Relaxed structures: Ta4NbC5

Hydrostatic pressure was applied to Ta4NbC5. The atoms and the lattice relaxed at each pressure.

Ta4NbC5 (I4/mmm), relaxed in optB88-vdW (VASP):
{"group": "I4/mmm", "cell": {"a": 3.172, "c": 22.417}, "sites": [["C", "2a", 0, 0, 0], ["C", "4e", 0, 0, 0.1999], ["C", "4e", 0, 0, 0.3996], ["Nb", "2b", 0, 0, 0.5], ["Ta", "4e", 0, 0, 0.0994], ["Ta", "4e", 0, 0, 0.2999]]}

Ta4NbC5 (I4/mmm), at 2 GPa, relaxed in PBE (Quantum ESPRESSO):
{"group": "I4/mmm", "cell": {"a": 3.159, "c": 22.33}, "sites": [["C", "2a", 0, 0, 0], ["C", "4e", 0, 0, 0.1999], ["C", "4e", 0, 0, 0.3995], ["Nb", "2b", 0, 0, 0.5], ["Ta", "4e", 0, 0, 0.0995], ["Ta", "4e", 0, 0, 0.2999]]}

Ta4NbC5 (I4/mmm), at 4 GPa, relaxed in PBE (Quantum ESPRESSO):
{"group": "I4/mmm", "cell": {"a": 3.153, "c": 22.286}, "sites": [["C", "2a", 0, 0, 0], ["C", "4e", 0, 0, 0.1999], ["C", "4e", 0, 0, 0.3995], ["Nb", "2b", 0, 0, 0.5], ["Ta", "4e", 0, 0, 0.0995], ["Ta", "4e", 0, 0, 0.2999]]}

Ta4NbC5 (I4/mmm), at 8 GPa, relaxed in PBE (Quantum ESPRESSO):
{"group": "I4/mmm", "cell": {"a": 3.141, "c": 22.199}, "sites": [["C", "2a", 0, 0, 0], ["C", "4e", 0, 0, 0.1999], ["C", "4e", 0, 0, 0.3995], ["Nb", "2b", 0, 0, 0.5], ["Ta", "4e", 0, 0, 0.0995], ["Ta", "4e", 0, 0, 0.2999]]}

Ta4NbC5 (I4/mmm), at 8 GPa, relaxed in optB88-vdW (VASP):
{"group": "I4/mmm", "cell": {"a": 3.147, "c": 22.239}, "sites": [["C", "2a", 0, 0, 0], ["C", "4e", 0, 0, 0.1999], ["C", "4e", 0, 0, 0.3996], ["Nb", "2b", 0, 0, 0.5], ["Ta", "4e", 0, 0, 0.0994], ["Ta", "4e", 0, 0, 0.2999]]}
